Computed properties of V3Cr3W2 (R-3m)

This crystal was modelled from V3W5 (Im-3m) by replacing 60% of the W by Cr in an ordered pattern.

We optimised the atoms and lattice with plane-wave r2SCAN in VASP, keeping the symmetry. For comparison we relaxed it with the machine-learned potential MACE-MPA-0.

Computing times, on virtual CPUs of a shared Intel Xeon server
Method | k-points | One run
r2SCAN (VASP) | 9×9×9 | not given
r2SCAN (GPAW) | 9×9×9 | 5.7 min on 8 CPUs
MS2 (VASP) | 9×9×9 | not given
mBEEF (VASP) | 9×9×9 | not given
MACE-MPA-0 | n/a | under 1 s on 1 CPU
One run is the wall time to compute the 8-atom cell from scratch, at fixed geometry with those k-points, plus any analysis of its bands, orbitals and charges, which differs between methods.

The properties listed below are for a state with no moment on Cr. The density of states is a broadened average over interpolated bands, and can be 20% or more from the value at the Fermi level itself.

The crystal is trigonal (R-3m). Its primitive cell in fractional coordinates:
a, b, c = 5.138, 5.138, 5.236 Å; α, β, γ = 109.86°, 109.86°, 109.08°
V 0 0.5 0.5
V 0.5 0 0.5
V 0.5 0.5 0
W 0 0 0
W 0 0 0.5
Cr 0.5 0.5 0.5
Cr 0.5 0 0
Cr 0 0.5 0

Formation energy (eV/atom): r2SCAN gives 0.069, MACE-MPA-0 gives −0.024
Volume per atom (Å³): r2SCAN gives 13.24, MACE-MPA-0 gives 13.63
Bulk modulus (GPa): MACE-MPA-0 gives 291
Density of states within 0.4 eV of E_F (states/eV per atom): r2SCAN gives 0.77

It has no band gap in r2SCAN, and the states at the Fermi level are mainly Cr d and V d.

At 0 K, MACE-MPA-0 finds no imaginary vibration in a supercell of 64 atoms. In r2SCAN it is unstable against its elements.